Relaxed structures: TiAl2

In TiAl2, every Al atom was replaced by Ga or In. Each began in the structure of TiAl2, and the atoms and the lattice relaxed within its symmetry.

TiAl2 (I4/mmm), relaxed in r2SCAN+SOC (our DFT code):
{"group": "I4/mmm", "cell": {"a": 2.888, "c": 11.501}, "sites": [["Al", "4e", 0, 0, 0.3349], ["Ti", "2a", 0, 0, 0]]}

TiGa2 (I4/mmm), unstable to distortion according to a learned potential, relaxed in PBEsol (our DFT code):
{"group": "I4/mmm", "cell": {"a": 2.922, "c": 11.085}, "sites": [["Ga", "4e", 0, 0, 0.3376], ["Ti", "2a", 0, 0, 0]]}

TiGa2 (I4/mmm), unstable to distortion according to a learned potential, relaxed in PBE (VASP):
{"group": "I4/mmm", "cell": {"a": 2.963, "c": 11.3}, "sites": [["Ga", "4e", 0, 0, 0.3387], ["Ti", "2a", 0, 0, 0]]}

TiGa2 (I4/mmm), unstable to distortion according to a learned potential, relaxed in r2SCAN+SOC (our DFT code):
{"group": "I4/mmm", "cell": {"a": 2.99, "c": 10.72}, "sites": [["Ga", "4e", 0, 0, 0.3349], ["Ti", "2a", 0, 0, 0]]}

TiIn2 (I4/mmm), unstable to distortion according to a learned potential, relaxed in r2SCAN (our DFT code):
{"group": "I4/mmm", "cell": {"a": 3.107, "c": 13.108}, "sites": [["In", "4e", 0, 0, 0.3495], ["Ti", "2a", 0, 0, 0]]}

TiIn2 (I4/mmm), unstable to distortion according to a learned potential, relaxed in PBE (VASP):
{"group": "I4/mmm", "cell": {"a": 3.167, "c": 12.991}, "sites": [["In", "4e", 0, 0, 0.3498], ["Ti", "2a", 0, 0, 0]]}

TiIn2 (I4/mmm), unstable to distortion according to a learned potential, relaxed in r2SCAN+SOC (our DFT code):
{"group": "I4/mmm", "cell": {"a": 3.106, "c": 13.1}, "sites": [["In", "4e", 0, 0, 0.3494], ["Ti", "2a", 0, 0, 0]]}

TiGa2 (I4/mmm), held on the lattice of TiAl2, relaxed in r2SCAN (our DFT code):
{"group": "I4/mmm", "cell": {"a": 2.888, "c": 11.502}, "sites": [["Ga", "4e", 0, 0, 0.3383], ["Ti", "2a", 0, 0, 0]]}

TiGa2 (I4/mmm), held on the lattice of TiAl2, relaxed in PBEsol (our DFT code):
{"group": "I4/mmm", "cell": {"a": 2.865, "c": 11.607}, "sites": [["Ga", "4e", 0, 0, 0.3392], ["Ti", "2a", 0, 0, 0]]}

TiGa2 (I4/mmm), held on the lattice of TiAl2, relaxed in PBE (VASP):
{"group": "I4/mmm", "cell": {"a": 2.888, "c": 11.706}, "sites": [["Ga", "4e", 0, 0, 0.3392], ["Ti", "2a", 0, 0, 0]]}

TiGa2 (I4/mmm), held on the lattice of TiAl2, relaxed in r2SCAN+SOC (our DFT code):
{"group": "I4/mmm", "cell": {"a": 2.888, "c": 11.498}, "sites": [["Ga", "4e", 0, 0, 0.3383], ["Ti", "2a", 0, 0, 0]]}
